Relaxed structures: InGa3P2As2

Films of InGa3P2As2 with (010) faces were cut to different thicknesses. Each has the bulk's composition, and bare surfaces. Indices refer to the conventional cell of the ordered crystal (Cm). The in-plane lattice was held at the bulk's, and all atoms relaxed.

The (010) surface of InGa3P2As2 (Cm), 4.0 Å film, relaxed in PBEsol (Quantum ESPRESSO):
16
Lattice="6.9392 -0.0003 0 -2.288 13.0539 0 0 0 14.9984" pbc="T T F"
As 1.37 10.57 6.115
P 1.223 1.034 6.289
P 3.746 7.485 6.299
As 5.97 4.247 6.352
Ga 3.366 9.621 7.137
In 0.983 12.924 7.165
Ga 0.981 3.118 7.289
Ga 5.599 6.478 7.278
Ga -0.163 9.645 7.71
Ga 4.455 13.005 7.72
In 2.127 6.397 7.833
Ga 4.51 3.094 7.861
As 4.826 10.774 8.647
P 4.89 0.958 8.7
P 0.079 7.561 8.71
As 2.514 4.043 8.884

The (010) surface of InGa3P2As2 (Cm), 6.0 Å film, relaxed in PBEsol (Quantum ESPRESSO):
24
Lattice="6.9392 -0.0003 0 -2.288 13.0539 0 0 0 16.9967" pbc="T T F"
P 3.62 7.408 6.242
As 1.181 10.413 6.236
P 0.994 0.847 6.337
As 5.741 4.118 6.269
In 0.997 12.955 6.797
Ga 0.922 3.102 6.877
Ga 5.636 6.468 6.905
Ga 3.391 9.629 6.873
Ga 0.158 0.216 8.498
P 4.848 0.989 8.498
Ga 4.874 3.371 8.498
As 2.487 4.073 8.498
In 2.544 6.706 8.498
P 0.104 7.495 8.498
Ga 0.24 9.884 8.498
As 4.842 10.765 8.498
Ga 0.922 3.102 10.12
Ga 5.636 6.468 10.091
Ga 3.391 9.629 10.123
In 0.997 12.955 10.199
P 0.994 0.847 10.66
As 5.741 4.118 10.728
P 3.62 7.408 10.755
As 1.181 10.413 10.761

The (010) surface of InGa3P2As2 (Cm), 8.0 Å film, relaxed in PBEsol (Quantum ESPRESSO):
32
Lattice="6.9392 -0.0003 0 -2.288 13.0539 0 0 0 18.9951" pbc="T T F"
P 3.618 7.408 6.219
As 1.163 10.408 6.198
P 1.008 0.85 6.329
As 5.765 4.124 6.254
In 0.955 12.907 6.924
Ga 0.896 3.076 6.984
Ga 5.578 6.435 7.015
Ga 3.326 9.596 6.95
Ga 0.096 0.147 8.391
Ga 4.8 3.321 8.381
In 2.439 6.652 8.351
Ga 0.119 9.808 8.356
P 4.822 0.962 8.53
As 4.765 10.721 8.544
As 2.446 4.037 8.572
P 0.027 7.449 8.584
P 1.171 0.922 10.411
As 1.302 10.564 10.423
As 5.909 4.194 10.451
P 3.678 7.489 10.465
In 3.583 0.125 10.644
Ga 1.263 3.281 10.639
Ga -1.048 6.674 10.604
Ga 3.656 9.848 10.614
Ga 4.47 3.069 12.045
Ga -0.248 9.603 12.011
Ga 4.434 12.961 11.98
In 2.099 6.38 12.071
P -0.136 7.377 12.666
As 4.621 10.651 12.741
P 4.762 0.882 12.776
As 2.307 3.881 12.797

The (010) surface of InGa3P2As2 (Cm), 10.0 Å film, relaxed in PBEsol (Quantum ESPRESSO):
40
Lattice="6.9392 -0.0003 0 -2.288 13.0539 0 0 0 20.9934" pbc="T T F"
P 3.589 7.386 6.23
As 1.137 10.372 6.233
As 5.72 4.105 6.267
P 0.963 0.813 6.368
Ga 3.317 9.578 6.937
In 0.927 12.882 6.887
Ga 0.858 3.052 6.951
Ga 5.557 6.422 6.995
Ga 4.778 3.319 8.417
In 2.438 6.645 8.397
Ga 0.122 9.806 8.423
Ga 0.083 0.142 8.465
P 4.811 0.96 8.459
As 2.426 4.03 8.501
P 0.027 7.444 8.544
As 4.769 10.72 8.503
In 3.548 0.118 10.497
P 1.111 0.887 10.497
Ga 1.201 3.256 10.497
As 5.844 4.161 10.497
Ga -1.062 6.64 10.497
P 3.658 7.46 10.497
Ga 3.626 9.82 10.497
As 1.265 10.535 10.497
P 0.027 7.444 12.45
Ga 0.083 0.142 12.528
P 4.811 0.96 12.534
As 2.426 4.03 12.493
As 4.769 10.72 12.49
Ga 4.778 3.319 12.576
In 2.438 6.645 12.597
Ga 0.122 9.806 12.571
Ga 0.858 3.052 14.043
Ga 5.557 6.422 13.998
Ga 3.317 9.578 14.056
In 0.927 12.882 14.107
P 0.963 0.813 14.626
As 5.72 4.105 14.726
P 3.589 7.386 14.763
As 1.137 10.372 14.76
